Relaxed structures: VCrGaC

The V and Cr atoms of VCrGaC were arranged in different patterns on the sites that they share. All patterns used one cell of 16 atoms with 8 of these sites, and the atoms and the lattice relaxed.

VCrGaC (P63mc), relaxed in r2SCAN (VASP):
{"group": "P6_3mc", "cell": {"a": 2.896, "c": 12.516}, "sites": [["C", "2a", 0, 0, 0.412], ["Cr", "2b", "1/3", "2/3", 0.3296], ["Ga", "2b", "1/3", "2/3", 0.6687], ["V", "2b", "1/3", "2/3", 0.001]]}

VCrGaC (P3m1), P3m1 order with 33% unlike pairs, relaxed in PBEsol (Quantum ESPRESSO):
{"group": "P3m1", "cell": {"a": 2.871, "c": 25.006}, "sites": [["C", "1a", 0, 0, 0.2034], ["C", "1a", 0, 0, 0.4532], ["C", "1a", 0, 0, 0.7095], ["C", "1a", 0, 0, 0.9534], ["Cr", "1b", "1/3", "2/3", 0.1626], ["Cr", "1c", "2/3", "1/3", 0.4126], ["Cr", "1c", "2/3", "1/3", 0.7502], ["Cr", "1c", "2/3", "1/3", 0.9127], ["Ga", "1b", "1/3", "2/3", 0.3318], ["Ga", "1b", "1/3", "2/3", 0.8314], ["Ga", "1c", "2/3", "1/3", 0.0819], ["Ga", "1c", "2/3", "1/3", 0.5813], ["V", "1b", "1/3", "2/3", 0.4978], ["V", "1b", "1/3", "2/3", 0.6649], ["V", "1b", "1/3", "2/3", 0.9981], ["V", "1c", "2/3", "1/3", 0.248]]}

VCrGaC (P3m1), P3m1 order with 17% unlike pairs, relaxed in r2SCAN (VASP):
{"group": "P3m1", "cell": {"a": 2.892, "c": 25.094}, "sites": [["C", "1a", 0, 0, 0.2105], ["C", "1a", 0, 0, 0.4543], ["C", "1a", 0, 0, 0.7042], ["C", "1a", 0, 0, 0.9544], ["Cr", "1b", "1/3", "2/3", 0.6626], ["Cr", "1c", "2/3", "1/3", 0.2516], ["Cr", "1c", "2/3", "1/3", 0.413], ["Cr", "1c", "2/3", "1/3", 0.7458], ["Ga", "1b", "1/3", "2/3", 0.3323], ["Ga", "1b", "1/3", "2/3", 0.826], ["Ga", "1c", "2/3", "1/3", 0.0823], ["Ga", "1c", "2/3", "1/3", 0.5825], ["V", "1b", "1/3", "2/3", 0.166], ["V", "1b", "1/3", "2/3", 0.4988], ["V", "1b", "1/3", "2/3", 0.9987], ["V", "1c", "2/3", "1/3", 0.91]]}

VCrGaC (P3m1), P3m1 order with 17% unlike pairs, relaxed in PBEsol (Quantum ESPRESSO):
{"group": "P3m1", "cell": {"a": 2.869, "c": 25.037}, "sites": [["C", "1a", 0, 0, 0.2104], ["C", "1a", 0, 0, 0.4541], ["C", "1a", 0, 0, 0.7044], ["C", "1a", 0, 0, 0.9544], ["Cr", "1b", "1/3", "2/3", 0.663], ["Cr", "1c", "2/3", "1/3", 0.2511], ["Cr", "1c", "2/3", "1/3", 0.4134], ["Cr", "1c", "2/3", "1/3", 0.7457], ["Ga", "1b", "1/3", "2/3", 0.3322], ["Ga", "1b", "1/3", "2/3", 0.8263], ["Ga", "1c", "2/3", "1/3", 0.0822], ["Ga", "1c", "2/3", "1/3", 0.5826], ["V", "1b", "1/3", "2/3", 0.1658], ["V", "1b", "1/3", "2/3", 0.4988], ["V", "1b", "1/3", "2/3", 0.9985], ["V", "1c", "2/3", "1/3", 0.9102]]}

VCrGaC (P-3m1), relaxed in r2SCAN (VASP):
{"group": "P-3m1", "cell": {"a": 2.89, "c": 12.556}, "sites": [["C", "1a", 0, 0, 0], ["C", "1b", 0, 0, 0.5], ["Cr", "2d", "1/3", "2/3", 0.5831], ["Ga", "2d", "1/3", "2/3", 0.2565], ["V", "2d", "1/3", "2/3", 0.9113]]}
